Relaxed structures: RuTlF6

In RuTlF6, one Ru atom in 4 was replaced by Pd, Ir or Pb. All runs used one cell of 32 atoms, in which the atoms and the lattice relaxed.

RuTlF6 (R-3), spin-polarized, relaxed in r2SCAN:
{"group": "R-3", "cell": {"a": 5.524, "c": 15.475}, "sites": [["F", "18f", 0.0229, 0.5718, 0.0966], ["Ru", "3b", 0, 0, 0.5], ["Tl", "3a", 0, 0, 0]]}

RuTlF6 (R-3), spin-polarized, relaxed in PBEsol:
{"group": "R-3", "cell": {"a": 5.776, "c": 16.113}, "sites": [["F", "18f", 0.0279, 0.7512, 0.4327], ["Ru", "3b", 0, 0, 0.5], ["Tl", "3a", 0, 0, 0]]}

RuTlF6 (R-3), spin-polarized, relaxed in r2SCAN+rVV10:
{"group": "R-3", "cell": {"a": 5.418, "c": 14.982}, "sites": [["F", "18f", 0.0126, 0.5483, 0.0944], ["Ru", "3b", 0, 0, 0.5], ["Tl", "3a", 0, 0, 0]]}

Pd substituting for Ru in RuTlF6 (R-3), 1 in 4, spin-polarized, relaxed in r2SCAN:
{"group": "R-3", "cell": {"a": 10.89, "c": 15.322}, "sites": [["F", "18f", 0.0062, 0.7845, 0.9009], ["F", "18f", 0.0159, 0.2902, 0.9092], ["F", "18f", 0.0283, 0.874, 0.5725], ["F", "18f", 0.0489, 0.1759, 0.7648], ["Pd", "3b", 0, 0, 0.5], ["Ru", "9d", 0, 0.5, 0.5], ["Tl", "3a", 0, 0, 0], ["Tl", "9e", 0, 0.5, 0]]}

Pd substituting for Ru in RuTlF6 (R-3), 1 in 4, spin-polarized, relaxed in PBEsol:
{"group": "R-3", "cell": {"a": 11.084, "c": 15.663}, "sites": [["F", "18f", 0.0126, 0.8666, 0.5708], ["F", "18f", 0.0137, 0.7992, 0.9006], ["F", "18f", 0.0211, 0.3034, 0.9064], ["F", "18f", 0.0434, 0.1826, 0.7661], ["Pd", "3b", 0, 0, 0.5], ["Ru", "9d", 0, 0.5, 0.5], ["Tl", "3a", 0, 0, 0], ["Tl", "9e", 0, 0.5, 0]]}

Pd substituting for Ru in RuTlF6 (R-3), 1 in 4, spin-polarized, relaxed in r2SCAN+rVV10:
{"group": "R-3", "cell": {"a": 10.692, "c": 14.943}, "sites": [["F", "18f", 0.0019, 0.7782, 0.9022], ["F", "18f", 0.0117, 0.2838, 0.9108], ["F", "18f", 0.0387, 0.8786, 0.5744], ["F", "18f", 0.051, 0.1717, 0.763], ["Pd", "3b", 0, 0, 0.5], ["Ru", "9d", 0, 0.5, 0.5], ["Tl", "3a", 0, 0, 0], ["Tl", "9e", 0, 0.5, 0]]}

Ir substituting for Ru in RuTlF6 (R-3), 1 in 4, spin-polarized, relaxed in r2SCAN:
{"group": "R-3", "cell": {"a": 11.037, "c": 15.486}, "sites": [["F", "18f", 0.0109, 0.7853, 0.9031], ["F", "18f", 0.012, 0.2863, 0.904], ["F", "18f", 0.049, 0.8925, 0.5717], ["F", "18f", 0.0579, 0.1776, 0.7637], ["Ir", "3b", 0, 0, 0.5], ["Ru", "9d", 0, 0.5, 0.5], ["Tl", "3a", 0, 0, 0], ["Tl", "9e", 0, 0.5, 0]]}

Ir substituting for Ru in RuTlF6 (R-3), 1 in 4, spin-polarized, relaxed in PBEsol (doubtful):
{"group": "R-3", "cell": {"a": 11.526, "c": 16.144}, "sites": [["F", "18f", 0.0133, 0.3744, 0.5667], ["F", "18f", 0.0183, 0.8771, 0.5687], ["F", "18f", 0.0287, 0.8201, 0.9008], ["F", "18f", 0.042, 0.1948, 0.7661], ["Ir", "3b", 0, 0, 0.5], ["Ru", "9d", 0, 0.5, 0.5], ["Tl", "3a", 0, 0, 0], ["Tl", "9e", 0, 0.5, 0]]}

Ir substituting for Ru in RuTlF6 (R-3), 1 in 4, spin-polarized, relaxed in r2SCAN+rVV10:
{"group": "R-3", "cell": {"a": 10.822, "c": 15.024}, "sites": [["F", "18f", 0.0054, 0.7744, 0.9046], ["F", "18f", 0.0075, 0.2757, 0.9065], ["F", "18f", 0.0595, 0.898, 0.5738], ["F", "18f", 0.0629, 0.1726, 0.7618], ["Ir", "3b", 0, 0, 0.5], ["Ru", "9d", 0, 0.5, 0.5], ["Tl", "3a", 0, 0, 0], ["Tl", "9e", 0, 0.5, 0]]}

Pb substituting for Ru in RuTlF6 (R-3), 1 in 4, spin-polarized, relaxed in r2SCAN:
{"group": "R-3", "cell": {"a": 10.975, "c": 15.883}, "sites": [["F", "18f", 0.0125, 0.7988, 0.8998], ["F", "18f", 0.0166, 0.8559, 0.5773], ["F", "18f", 0.0188, 0.3028, 0.9051], ["F", "18f", 0.0427, 0.1809, 0.7665], ["Pb", "3b", 0, 0, 0.5], ["Ru", "9d", 0, 0.5, 0.5], ["Tl", "3a", 0, 0, 0], ["Tl", "9e", 0, 0.5, 0]]}

Pb substituting for Ru in RuTlF6 (R-3), 1 in 4, spin-polarized, relaxed in PBEsol:
{"group": "R-3", "cell": {"a": 11.369, "c": 16.038}, "sites": [["F", "18f", 0.0035, 0.151, 0.4238], ["F", "18f", 0.0146, 0.3758, 0.5694], ["F", "18f", 0.0244, 0.8162, 0.9001], ["F", "18f", 0.0393, 0.1921, 0.7667], ["Pb", "3b", 0, 0, 0.5], ["Ru", "9d", 0, 0.5, 0.5], ["Tl", "3a", 0, 0, 0], ["Tl", "9e", 0, 0.5, 0]]}

Pb substituting for Ru in RuTlF6 (R-3), 1 in 4, spin-polarized, relaxed in r2SCAN+rVV10:
{"group": "R-3", "cell": {"a": 10.759, "c": 15.326}, "sites": [["F", "18f", 0.0079, 0.7897, 0.9028], ["F", "18f", 0.0134, 0.295, 0.9075], ["F", "18f", 0.0324, 0.8634, 0.5804], ["F", "18f", 0.0451, 0.1741, 0.7652], ["Pb", "3b", 0, 0, 0.5], ["Ru", "9d", 0, 0.5, 0.5], ["Tl", "3a", 0, 0, 0], ["Tl", "9e", 0, 0.5, 0]]}
